Crystal record: Cd5Mg3S7Te (Cm)

Cd5Mg3S7Te was derived from Cd5Zn3S7Te (Cm; itself made from CdS by substitution) by replacing Zn by Mg.

We optimised the atoms and lattice with plane-wave HSE06 in VASP, keeping the symmetry. For comparison we relaxed it with r2SCAN (VASP).

Computing times, on virtual CPUs of a shared Intel Xeon server
Method | k-points | One run
HSE06 (VASP) | 2×2×2 | 5.9 min on 8 CPUs
r2SCAN (VASP) | 4×4×4 | 3.3 min on 12 CPUs
CAM-B3LYP (VASP) | 2×2×2 | 5.3 min on 6 CPUs
One run is the wall time to compute the 16-atom cell from scratch, at fixed geometry with those k-points, plus any analysis of its bands, orbitals and charges, which differs between methods. Semilocal runs correct the energies, forces and stresses of HSE06 (VASP) for a coarse k-mesh, and a single run's time leaves them out.

Spin-orbit coupling is left out of the properties listed below, though the crystal holds Te. The formation energy's elemental references include the S8 molecule. The HSE06 k-mesh is coarse, which can put its gap about 0.1 eV off.

The crystal is monoclinic (Cm). Its primitive cell in extended XYZ format, in Å:
16
Lattice="7.232 -4.173 0.0153 7.232 4.173 0.0153 0.0144 0 6.7588" pbc="T T T"
S 5.965 -2.112 6.001
S 4.898 0 2.494
S 5.965 2.112 6.001
S 11.992 0 2.548
S 8.434 -1.977 2.604
S 9.75 0 5.892
S 8.434 1.977 2.604
Mg 5.034 0 0.064
Mg 12.036 0 0.066
Mg 9.668 0 3.426
Cd 6.008 -2.107 3.432
Cd 6.008 2.107 3.432
Cd 2.413 0 3.095
Cd 8.361 -1.94 0.053
Cd 8.361 1.94 0.053
Te 2.485 0 5.9

At 0 K, the machine-learned potential PET-OMat-S finds no imaginary vibration in a supercell of 32 atoms.

Property | Method and value
Band gap (eV) | HSE06 gives 2.38, r2SCAN gives 1.90
Formation energy (eV/atom) | HSE06 gives −0.995, r2SCAN gives −1.059
Volume per atom (Å³) | HSE06 gives 25.50, r2SCAN gives 25.43

In HSE06 the gap is direct; the valence edge is mainly Te p and S p; the conduction edge is mainly Cd s and S s. CAM-B3LYP typically makes a semiconductor's gap 2.5 eV too wide. The hybrid CAM-B3LYP in the program VASP disagrees on the band gap, giving 5.03 eV. Local-orbital PBEsol in the program GPAW disagrees on the band gap, giving 1.29 eV.